Monoclinic In6NP3As2 from first principles

The starting structure is that of InP (P6_3mc), with 1/6 of the P replaced by N and 1/3 of the P replaced by As in one ordered arrangement.

Structure relaxed by r2SCAN in our DFT code. Relaxed separately: PBEsol (our DFT code) and the machine-learned potential PET-MAD-S 1.6.

Computing times, on virtual CPUs of a shared AMD EPYC server
Method | k-points | One run
r2SCAN (our DFT code) | 8×8×4 | 3.8 min on 2 CPUs
r2SCAN (VASP) | 8×8×4 | not given
PBEsol (our DFT code) | 8×8×4 | 3.3 min on 1 CPU
MS-PBEl (VASP) | 8×8×4 | not given
LAK (VASP) | 8×8×4 | not given
HSE06 (our DFT code) | 8×8×4 | 2.6 min on 12 CPUs
PET-MAD-S 1.6 | n/a | under 1 s on 1 CPU
One run is the wall time to compute the 12-atom cell from scratch, at fixed geometry with those k-points, plus any analysis of its bands, orbitals and charges, which differs between methods.

The formation energy's elemental references include orthorhombic P.

The crystal is monoclinic (Cm). Its primitive cell in POSCAR format:
In6NP3As2
1.0
0 -4.1125 0
-7.6324 2.0562 0.0102
2.6573 0 -9.4351
N P As In
1 3 2 6
Direct
0.2637 0.5274 0.4012
0.9809 0.9618 0.3455
0.9269 0.8539 0.7298
0.6014 0.2027 0.0818
0.6571 0.3142 0.6663
0.3202 0.6405 0.0225
0.3768 0.7536 0.2982
0.1261 0.2522 0.2446
0.052 0.104 0.6072
0.7789 0.5578 0.5204
0.7192 0.4385 0.9412
0.4467 0.8934 0.8914

At 0 K, PET-MAD-S 1.6 finds no imaginary vibration in a supercell of 24 atoms.

Formation energy (eV/atom): r2SCAN gives −0.233, PBEsol gives −0.076, PET-MAD-S 1.6 gives −0.238
Volume per atom (Å³): r2SCAN gives 24.67, PBEsol gives 24.35, PET-MAD-S 1.6 gives 24.61
Bulk modulus (GPa): PET-MAD-S 1.6 gives 68

It has no band gap in r2SCAN.